Relaxed structures: C8H7BrO2Ru

Hydrostatic pressure was applied to C8H7BrO2Ru. The atoms and the lattice relaxed at each pressure.

C8H7BrO2Ru (P-1), relaxed in rVV10 (our DFT code):
{"group": "P-1", "cell": {"a": 6.742, "b": 7.461, "c": 9.568, "alpha": 91.75, "beta": 94.35, "gamma": 110.3}, "sites": [["Br", "2i", 0.2467, 0.3769, 0.7152], ["C", "2i", 0.1407, 0.1327, 0.3258], ["C", "2i", 0.1656, 0.065, 0.1889], ["C", "2i", 0.1712, 0.3323, 0.3222], ["C", "2i", 0.2077, 0.2239, 0.0995], ["C", "2i", 0.2096, 0.3877, 0.1808], ["C", "2i", 0.2423, 0.5801, 0.1262], ["C", "2i", 0.3656, 0.8389, 0.8237], ["C", "2i", 0.3956, 0.7659, 0.5519], ["H", "2i", 0.0905, 0.6055, 0.1232], ["H", "2i", 0.1073, 0.047, 0.4166], ["H", "2i", 0.1476, 0.919, 0.1574], ["H", "2i", 0.1606, 0.4229, 0.4099], ["H", "2i", 0.2327, 0.2213, 0.9887], ["H", "2i", 0.2937, 0.5858, 0.0199], ["H", "2i", 0.3603, 0.6944, 0.1945], ["O", "2i", 0.2898, 0.9252, 0.8913], ["O", "2i", 0.3187, 0.7985, 0.4477], ["Ru", "2i", 0.4768, 0.2771, 0.2765]]}

C8H7BrO2Ru (P-1), relaxed in vdW-DF2 (VASP):
{"group": "P-1", "cell": {"a": 6.892, "b": 7.537, "c": 9.788, "alpha": 92.04, "beta": 94.59, "gamma": 109.68}, "sites": [["Br", "2i", 0.2477, 0.3775, 0.7138], ["C", "2i", 0.1427, 0.1348, 0.3228], ["C", "2i", 0.1667, 0.0665, 0.1889], ["C", "2i", 0.1736, 0.3323, 0.3194], ["C", "2i", 0.2078, 0.223, 0.1015], ["C", "2i", 0.21, 0.3859, 0.181], ["C", "2i", 0.2406, 0.5768, 0.1279], ["C", "2i", 0.3648, 0.8386, 0.8257], ["C", "2i", 0.3947, 0.7676, 0.5543], ["H", "2i", 0.0924, 0.6017, 0.1226], ["H", "2i", 0.1095, 0.0514, 0.411], ["H", "2i", 0.1481, 0.9227, 0.1579], ["H", "2i", 0.163, 0.4225, 0.4043], ["H", "2i", 0.2307, 0.2182, 0.9937], ["H", "2i", 0.2935, 0.5832, 0.0255], ["H", "2i", 0.3525, 0.689, 0.1961], ["O", "2i", 0.2882, 0.921, 0.8941], ["O", "2i", 0.3189, 0.7984, 0.4513], ["Ru", "2i", 0.4785, 0.2751, 0.2757]]}

C8H7BrO2Ru (P-1), relaxed in r2SCAN+rVV10 (our DFT code):
{"group": "P-1", "cell": {"a": 6.691, "b": 7.438, "c": 9.547, "alpha": 91.92, "beta": 94.79, "gamma": 110.53}, "sites": [["Br", "2i", 0.2473, 0.3808, 0.7136], ["C", "2i", 0.1429, 0.1338, 0.3236], ["C", "2i", 0.1679, 0.0653, 0.1874], ["C", "2i", 0.1733, 0.3332, 0.3198], ["C", "2i", 0.2098, 0.2233, 0.0981], ["C", "2i", 0.2119, 0.3873, 0.1789], ["C", "2i", 0.2452, 0.5789, 0.1241], ["C", "2i", 0.3667, 0.8371, 0.8223], ["C", "2i", 0.3986, 0.7664, 0.5532], ["H", "2i", 0.0925, 0.603, 0.1184], ["H", "2i", 0.1105, 0.0491, 0.4142], ["H", "2i", 0.1507, 0.9195, 0.1563], ["H", "2i", 0.1629, 0.4245, 0.4069], ["H", "2i", 0.2351, 0.2203, 0.9878], ["H", "2i", 0.2989, 0.584, 0.0192], ["H", "2i", 0.3621, 0.6937, 0.1936], ["O", "2i", 0.2906, 0.9223, 0.8893], ["O", "2i", 0.3235, 0.8001, 0.4493], ["Ru", "2i", 0.4762, 0.2777, 0.276]]}

C8H7BrO2Ru (P-1), relaxed in HSE06+D3(BJ) (our DFT code):
{"group": "P-1", "cell": {"a": 6.812, "b": 7.531, "c": 9.607, "alpha": 91.61, "beta": 94.11, "gamma": 110.73}, "sites": [["Br", "2i", 0.2495, 0.3919, 0.7193], ["C", "2i", 0.1482, 0.1324, 0.3249], ["C", "2i", 0.1718, 0.0664, 0.1897], ["C", "2i", 0.1795, 0.3292, 0.3215], ["C", "2i", 0.2139, 0.2233, 0.1014], ["C", "2i", 0.2168, 0.3841, 0.1819], ["C", "2i", 0.2496, 0.5739, 0.1281], ["C", "2i", 0.3696, 0.8369, 0.8222], ["C", "2i", 0.4024, 0.7637, 0.5563], ["H", "2i", 0.0998, 0.5972, 0.1241], ["H", "2i", 0.1148, 0.0476, 0.4147], ["H", "2i", 0.1533, 0.9225, 0.1586], ["H", "2i", 0.1691, 0.4181, 0.4083], ["H", "2i", 0.2375, 0.2212, 0.9916], ["H", "2i", 0.3026, 0.5808, 0.0236], ["H", "2i", 0.3644, 0.6864, 0.1962], ["O", "2i", 0.2904, 0.9186, 0.8855], ["O", "2i", 0.3278, 0.7935, 0.4539], ["Ru", "2i", 0.4728, 0.2759, 0.274]]}

C8H7BrO2Ru (P-1), at 2 GPa, relaxed in r2SCAN+D3(BJ) (our DFT code):
{"group": "P-1", "cell": {"a": 6.332, "b": 7.201, "c": 9.229, "alpha": 91.84, "beta": 94.41, "gamma": 109.14}, "sites": [["Br", "2i", 0.2448, 0.3668, 0.7062], ["C", "2i", 0.1228, 0.1447, 0.3271], ["C", "2i", 0.1513, 0.3485, 0.3199], ["C", "2i", 0.1572, 0.0722, 0.1888], ["C", "2i", 0.1999, 0.4018, 0.1748], ["C", "2i", 0.2036, 0.2326, 0.0948], ["C", "2i", 0.2406, 0.5969, 0.1144], ["C", "2i", 0.3686, 0.8424, 0.8181], ["C", "2i", 0.3984, 0.7662, 0.5424], ["H", "2i", 0.0826, 0.6275, 0.1043], ["H", "2i", 0.0861, 0.0599, 0.4212], ["H", "2i", 0.1334, 0.4429, 0.4072], ["H", "2i", 0.1429, 0.9227, 0.1596], ["H", "2i", 0.2378, 0.2287, 0.9823], ["H", "2i", 0.301, 0.5955, 0.0074], ["H", "2i", 0.3622, 0.7133, 0.1847], ["O", "2i", 0.3029, 0.9419, 0.8888], ["O", "2i", 0.3185, 0.8087, 0.4383], ["Ru", "2i", 0.4731, 0.2864, 0.2825]]}

C8H7BrO2Ru (P-1), at 2 GPa, relaxed in rVV10 (our DFT code):
{"group": "P-1", "cell": {"a": 6.367, "b": 7.222, "c": 9.251, "alpha": 91.75, "beta": 94.17, "gamma": 109.09}, "sites": [["Br", "2i", 0.2436, 0.3624, 0.7058], ["C", "2i", 0.1192, 0.1431, 0.3272], ["C", "2i", 0.1483, 0.3476, 0.3209], ["C", "2i", 0.1542, 0.0719, 0.1883], ["C", "2i", 0.1982, 0.4029, 0.1756], ["C", "2i", 0.2022, 0.2337, 0.0947], ["C", "2i", 0.239, 0.5991, 0.1157], ["C", "2i", 0.3678, 0.8446, 0.8192], ["C", "2i", 0.3964, 0.7666, 0.5405], ["H", "2i", 0.0808, 0.0567, 0.4212], ["H", "2i", 0.0811, 0.6308, 0.1074], ["H", "2i", 0.1301, 0.4414, 0.4091], ["H", "2i", 0.1394, 0.922, 0.158], ["H", "2i", 0.2368, 0.2308, 0.9816], ["H", "2i", 0.2986, 0.5991, 0.0077], ["H", "2i", 0.3615, 0.7152, 0.1861], ["O", "2i", 0.3033, 0.946, 0.8905], ["O", "2i", 0.3147, 0.8086, 0.4359], ["Ru", "2i", 0.4735, 0.2857, 0.283]]}

C8H7BrO2Ru (P-1), at 2 GPa, relaxed in vdW-DF2 (VASP):
{"group": "P-1", "cell": {"a": 6.502, "b": 7.292, "c": 9.435, "alpha": 91.71, "beta": 94.24, "gamma": 108.62}, "sites": [["Br", "2i", 0.2432, 0.3633, 0.7057], ["C", "2i", 0.1211, 0.1455, 0.3268], ["C", "2i", 0.1523, 0.3481, 0.3192], ["C", "2i", 0.1543, 0.0728, 0.1906], ["C", "2i", 0.1996, 0.4009, 0.1761], ["C", "2i", 0.2018, 0.2321, 0.0977], ["C", "2i", 0.2395, 0.596, 0.1168], ["C", "2i", 0.3667, 0.8452, 0.8206], ["C", "2i", 0.3952, 0.7684, 0.5423], ["H", "2i", 0.0827, 0.0619, 0.419], ["H", "2i", 0.0858, 0.6276, 0.1065], ["H", "2i", 0.1349, 0.442, 0.4042], ["H", "2i", 0.1377, 0.9247, 0.1617], ["H", "2i", 0.2336, 0.2262, 0.9874], ["H", "2i", 0.3003, 0.5961, 0.0123], ["H", "2i", 0.3566, 0.7101, 0.1862], ["O", "2i", 0.3013, 0.9427, 0.893], ["O", "2i", 0.315, 0.8084, 0.4385], ["Ru", "2i", 0.4756, 0.2831, 0.2826]]}

C8H7BrO2Ru (P-1), at 2 GPa, relaxed in HSE06+D3(BJ) (our DFT code):
{"group": "P-1", "cell": {"a": 6.373, "b": 7.212, "c": 9.215, "alpha": 91.48, "beta": 94.27, "gamma": 109.27}, "sites": [["Br", "2i", 0.2452, 0.3733, 0.7087], ["C", "2i", 0.1256, 0.1422, 0.3281], ["C", "2i", 0.1547, 0.3454, 0.3208], ["C", "2i", 0.1585, 0.0706, 0.1901], ["C", "2i", 0.2026, 0.3993, 0.1758], ["C", "2i", 0.205, 0.231, 0.0959], ["C", "2i", 0.243, 0.5942, 0.1151], ["C", "2i", 0.3705, 0.8433, 0.818], ["C", "2i", 0.4009, 0.7645, 0.543], ["H", "2i", 0.086, 0.6245, 0.1053], ["H", "2i", 0.0891, 0.0571, 0.4226], ["H", "2i", 0.1369, 0.4388, 0.4082], ["H", "2i", 0.1433, 0.9212, 0.1611], ["H", "2i", 0.2374, 0.2274, 0.9829], ["H", "2i", 0.3033, 0.5938, 0.008], ["H", "2i", 0.364, 0.7098, 0.1851], ["O", "2i", 0.302, 0.9408, 0.8859], ["O", "2i", 0.3212, 0.8041, 0.4389], ["Ru", "2i", 0.4696, 0.2848, 0.2809]]}

C8H7BrO2Ru (P-1), at 4 GPa, relaxed in r2SCAN+D3(BJ) (our DFT code):
{"group": "P-1", "cell": {"a": 6.143, "b": 7.072, "c": 9.023, "alpha": 92.24, "beta": 93.84, "gamma": 108.9}, "sites": [["Br", "2i", 0.2436, 0.3574, 0.7031], ["C", "2i", 0.1106, 0.1483, 0.329], ["C", "2i", 0.1384, 0.355, 0.3212], ["C", "2i", 0.1512, 0.0739, 0.1887], ["C", "2i", 0.1941, 0.4085, 0.1736], ["C", "2i", 0.2015, 0.2363, 0.0927], ["C", "2i", 0.24, 0.6053, 0.1103], ["C", "2i", 0.3689, 0.8435, 0.8165], ["C", "2i", 0.3987, 0.7658, 0.5365], ["H", "2i", 0.07, 0.0629, 0.425], ["H", "2i", 0.0786, 0.6381, 0.0978], ["H", "2i", 0.1158, 0.451, 0.4095], ["H", "2i", 0.1388, 0.922, 0.1595], ["H", "2i", 0.2418, 0.2326, 0.9786], ["H", "2i", 0.3048, 0.5998, 0.0017], ["H", "2i", 0.3644, 0.724, 0.1814], ["O", "2i", 0.3082, 0.9494, 0.8903], ["O", "2i", 0.3155, 0.8143, 0.4334], ["Ru", "2i", 0.471, 0.2914, 0.2864]]}

C8H7BrO2Ru (P-1), at 4 GPa, relaxed in rVV10 (our DFT code):
{"group": "P-1", "cell": {"a": 6.182, "b": 7.102, "c": 9.061, "alpha": 92.12, "beta": 93.7, "gamma": 108.84}, "sites": [["Br", "2i", 0.2422, 0.3531, 0.7022], ["C", "2i", 0.1075, 0.1471, 0.3286], ["C", "2i", 0.1358, 0.3542, 0.3213], ["C", "2i", 0.1489, 0.0736, 0.1879], ["C", "2i", 0.1932, 0.4093, 0.1738], ["C", "2i", 0.2007, 0.2373, 0.0925], ["C", "2i", 0.2392, 0.6071, 0.1111], ["C", "2i", 0.3677, 0.8455, 0.8169], ["C", "2i", 0.3972, 0.7662, 0.5344], ["H", "2i", 0.065, 0.0603, 0.4242], ["H", "2i", 0.0781, 0.641, 0.1002], ["H", "2i", 0.1127, 0.4497, 0.41], ["H", "2i", 0.1362, 0.9217, 0.158], ["H", "2i", 0.2415, 0.2343, 0.978], ["H", "2i", 0.3032, 0.6029, 0.0018], ["H", "2i", 0.3646, 0.7254, 0.1822], ["O", "2i", 0.3089, 0.9535, 0.8912], ["O", "2i", 0.3132, 0.8148, 0.4308], ["Ru", "2i", 0.472, 0.2909, 0.287]]}

C8H7BrO2Ru (P-1), at 4 GPa, relaxed in vdW-DF2 (VASP):
{"group": "P-1", "cell": {"a": 6.312, "b": 7.173, "c": 9.216, "alpha": 91.97, "beta": 93.72, "gamma": 108.44}, "sites": [["Br", "2i", 0.2432, 0.3553, 0.7023], ["C", "2i", 0.1087, 0.1487, 0.3279], ["C", "2i", 0.1396, 0.3542, 0.3203], ["C", "2i", 0.148, 0.0752, 0.1894], ["C", "2i", 0.1942, 0.4079, 0.1746], ["C", "2i", 0.1997, 0.2369, 0.0949], ["C", "2i", 0.2388, 0.6048, 0.1127], ["C", "2i", 0.3681, 0.8471, 0.8188], ["C", "2i", 0.396, 0.7682, 0.5362], ["H", "2i", 0.0662, 0.0639, 0.4217], ["H", "2i", 0.0821, 0.639, 0.1016], ["H", "2i", 0.1182, 0.4492, 0.4066], ["H", "2i", 0.1329, 0.9253, 0.1602], ["H", "2i", 0.2375, 0.232, 0.9829], ["H", "2i", 0.3019, 0.6013, 0.0059], ["H", "2i", 0.3599, 0.7205, 0.1825], ["O", "2i", 0.3079, 0.9515, 0.8936], ["O", "2i", 0.3113, 0.8133, 0.4332], ["Ru", "2i", 0.4729, 0.2876, 0.2862]]}

C8H7BrO2Ru (P-1), at 4 GPa, relaxed in HSE06+D3(BJ) (our DFT code):
{"group": "P-1", "cell": {"a": 6.16, "b": 7.071, "c": 9.004, "alpha": 91.89, "beta": 93.87, "gamma": 108.85}, "sites": [["Br", "2i", 0.2434, 0.3622, 0.7047], ["C", "2i", 0.1135, 0.1474, 0.3301], ["C", "2i", 0.1417, 0.3536, 0.3217], ["C", "2i", 0.1525, 0.0731, 0.1902], ["C", "2i", 0.1962, 0.4069, 0.174], ["C", "2i", 0.2022, 0.2351, 0.0936], ["C", "2i", 0.2415, 0.6037, 0.1101], ["C", "2i", 0.3702, 0.8443, 0.8165], ["C", "2i", 0.4001, 0.7645, 0.5367], ["H", "2i", 0.0743, 0.0623, 0.4268], ["H", "2i", 0.0806, 0.6364, 0.0969], ["H", "2i", 0.1191, 0.4491, 0.41], ["H", "2i", 0.1394, 0.9212, 0.1615], ["H", "2i", 0.2404, 0.2314, 0.9788], ["H", "2i", 0.3071, 0.5988, 0.0017], ["H", "2i", 0.3652, 0.7217, 0.1813], ["O", "2i", 0.3074, 0.949, 0.8877], ["O", "2i", 0.3179, 0.8112, 0.4333], ["Ru", "2i", 0.4685, 0.2908, 0.2848]]}

C8H7BrO2Ru (P-1), at 6 GPa, relaxed in r2SCAN+D3(BJ) (our DFT code):
{"group": "P-1", "cell": {"a": 6.013, "b": 6.985, "c": 8.871, "alpha": 92.56, "beta": 93.4, "gamma": 108.73}, "sites": [["Br", "2i", 0.2427, 0.3504, 0.7014], ["C", "2i", 0.1029, 0.1513, 0.331], ["C", "2i", 0.1303, 0.3598, 0.3225], ["C", "2i", 0.1482, 0.075, 0.1892], ["C", "2i", 0.191, 0.413, 0.173], ["C", "2i", 0.2012, 0.2385, 0.0917], ["C", "2i", 0.2405, 0.6105, 0.107], ["C", "2i", 0.368, 0.8431, 0.8153], ["C", "2i", 0.3985, 0.7653, 0.5316], ["H", "2i", 0.0593, 0.0661, 0.4285], ["H", "2i", 0.0769, 0.6449, 0.0925], ["H", "2i", 0.104, 0.4572, 0.4114], ["H", "2i", 0.1375, 0.9216, 0.1603], ["H", "2i", 0.2459, 0.2349, 0.9762], ["H", "2i", 0.3082, 0.6014, 0.9972], ["H", "2i", 0.367, 0.7313, 0.1785], ["O", "2i", 0.3106, 0.953, 0.8915], ["O", "2i", 0.3137, 0.8188, 0.4295], ["Ru", "2i", 0.4705, 0.2954, 0.2897]]}

C8H7BrO2Ru (P-1), at 6 GPa, relaxed in rVV10 (VASP):
{"group": "P-1", "cell": {"a": 6.044, "b": 7.013, "c": 8.901, "alpha": 92.6, "beta": 93.13, "gamma": 108.63}, "sites": [["Br", "2i", 0.2422, 0.3464, 0.7008], ["C", "2i", 0.0973, 0.1519, 0.3309], ["C", "2i", 0.1263, 0.3612, 0.3227], ["C", "2i", 0.1439, 0.0758, 0.1887], ["C", "2i", 0.1895, 0.4151, 0.1731], ["C", "2i", 0.1998, 0.2402, 0.0915], ["C", "2i", 0.2394, 0.6133, 0.1074], ["C", "2i", 0.3683, 0.8453, 0.8151], ["C", "2i", 0.3984, 0.7661, 0.5293], ["H", "2i", 0.0504, 0.066, 0.4281], ["H", "2i", 0.0761, 0.6491, 0.094], ["H", "2i", 0.0998, 0.4589, 0.4119], ["H", "2i", 0.1328, 0.9221, 0.1593], ["H", "2i", 0.2457, 0.2365, 0.9758], ["H", "2i", 0.307, 0.6048, 0.9969], ["H", "2i", 0.3667, 0.7338, 0.1789], ["O", "2i", 0.3108, 0.8205, 0.4271], ["O", "2i", 0.3125, 0.9578, 0.8926], ["Ru", "2i", 0.4699, 0.2954, 0.2909]]}

C8H7BrO2Ru (P-1), at 6 GPa, relaxed in LDA (VASP):
{"group": "P-1", "cell": {"a": 5.881, "b": 6.902, "c": 8.709, "alpha": 92.8, "beta": 93.53, "gamma": 108.83}, "sites": [["Br", "2i", 0.2418, 0.346, 0.7011], ["C", "2i", 0.1001, 0.1522, 0.3326], ["C", "2i", 0.1254, 0.3626, 0.3239], ["C", "2i", 0.1463, 0.0747, 0.1883], ["C", "2i", 0.1889, 0.4163, 0.1723], ["C", "2i", 0.2002, 0.2397, 0.0895], ["C", "2i", 0.2389, 0.6146, 0.1059], ["C", "2i", 0.367, 0.8419, 0.8135], ["C", "2i", 0.398, 0.7642, 0.5284], ["H", "2i", 0.0565, 0.066, 0.4337], ["H", "2i", 0.0689, 0.6497, 0.091], ["H", "2i", 0.0986, 0.4631, 0.4159], ["H", "2i", 0.1376, 0.9174, 0.1587], ["H", "2i", 0.2478, 0.2362, 0.9702], ["H", "2i", 0.309, 0.6059, 0.9924], ["H", "2i", 0.3706, 0.739, 0.1802], ["O", "2i", 0.3112, 0.9573, 0.8912], ["O", "2i", 0.3116, 0.8233, 0.4251], ["Ru", "2i", 0.4702, 0.2995, 0.2915]]}

C8H7BrO2Ru (P-1), at 6 GPa, relaxed in vdW-DF2 (VASP):
{"group": "P-1", "cell": {"a": 6.173, "b": 7.078, "c": 9.062, "alpha": 92.37, "beta": 93.1, "gamma": 108.24}, "sites": [["Br", "2i", 0.2434, 0.3494, 0.7013], ["C", "2i", 0.099, 0.1531, 0.3303], ["C", "2i", 0.1306, 0.3606, 0.3218], ["C", "2i", 0.1427, 0.0767, 0.1907], ["C", "2i", 0.1907, 0.4131, 0.1741], ["C", "2i", 0.1979, 0.239, 0.0942], ["C", "2i", 0.24, 0.6107, 0.1095], ["C", "2i", 0.3687, 0.8474, 0.8176], ["C", "2i", 0.3972, 0.7684, 0.532], ["H", "2i", 0.053, 0.069, 0.4257], ["H", "2i", 0.0809, 0.6459, 0.094], ["H", "2i", 0.1064, 0.4577, 0.4086], ["H", "2i", 0.1285, 0.9249, 0.1619], ["H", "2i", 0.2401, 0.2336, 0.981], ["H", "2i", 0.3096, 0.6037, 0.0025], ["H", "2i", 0.3608, 0.7285, 0.1805], ["O", "2i", 0.3096, 0.8185, 0.4304], ["O", "2i", 0.3112, 0.9557, 0.8949], ["Ru", "2i", 0.4708, 0.2914, 0.2896]]}

C8H7BrO2Ru (P-1), at 6 GPa, relaxed in r2SCAN+rVV10 (our DFT code):
{"group": "P-1", "cell": {"a": 5.997, "b": 6.979, "c": 8.866, "alpha": 92.69, "beta": 93.37, "gamma": 108.64}, "sites": [["Br", "2i", 0.2426, 0.3495, 0.7013], ["C", "2i", 0.102, 0.1522, 0.3315], ["C", "2i", 0.1294, 0.361, 0.323], ["C", "2i", 0.1478, 0.0752, 0.1897], ["C", "2i", 0.1908, 0.4136, 0.1732], ["C", "2i", 0.2011, 0.2386, 0.0919], ["C", "2i", 0.2407, 0.6109, 0.1068], ["C", "2i", 0.3676, 0.8429, 0.8153], ["C", "2i", 0.3982, 0.7656, 0.531], ["H", "2i", 0.0584, 0.0676, 0.4294], ["H", "2i", 0.0766, 0.6454, 0.0911], ["H", "2i", 0.1028, 0.4589, 0.4119], ["H", "2i", 0.1373, 0.9214, 0.1608], ["H", "2i", 0.2463, 0.2346, 0.9763], ["H", "2i", 0.31, 0.601, 0.9973], ["H", "2i", 0.3669, 0.7322, 0.1787], ["O", "2i", 0.3106, 0.9529, 0.8922], ["O", "2i", 0.3132, 0.8201, 0.4292], ["Ru", "2i", 0.4706, 0.2959, 0.2904]]}

C8H7BrO2Ru (P-1), at 6 GPa, relaxed in HSE06+D3(BJ) (our DFT code):
{"group": "P-1", "cell": {"a": 6.021, "b": 6.978, "c": 8.854, "alpha": 92.32, "beta": 93.5, "gamma": 108.69}, "sites": [["Br", "2i", 0.2421, 0.3544, 0.7027], ["C", "2i", 0.105, 0.1509, 0.3315], ["C", "2i", 0.1327, 0.3591, 0.3227], ["C", "2i", 0.1487, 0.0745, 0.1901], ["C", "2i", 0.1925, 0.412, 0.1732], ["C", "2i", 0.2013, 0.2377, 0.0922], ["C", "2i", 0.2413, 0.6094, 0.107], ["C", "2i", 0.3696, 0.844, 0.8152], ["C", "2i", 0.4004, 0.7642, 0.5318], ["H", "2i", 0.0629, 0.066, 0.4296], ["H", "2i", 0.0779, 0.6438, 0.092], ["H", "2i", 0.1064, 0.4561, 0.4116], ["H", "2i", 0.1372, 0.9209, 0.1616], ["H", "2i", 0.244, 0.234, 0.9762], ["H", "2i", 0.3096, 0.6006, 0.9973], ["H", "2i", 0.3679, 0.7294, 0.1786], ["O", "2i", 0.3106, 0.9533, 0.8888], ["O", "2i", 0.3163, 0.8162, 0.4295], ["Ru", "2i", 0.4678, 0.2953, 0.2881]]}
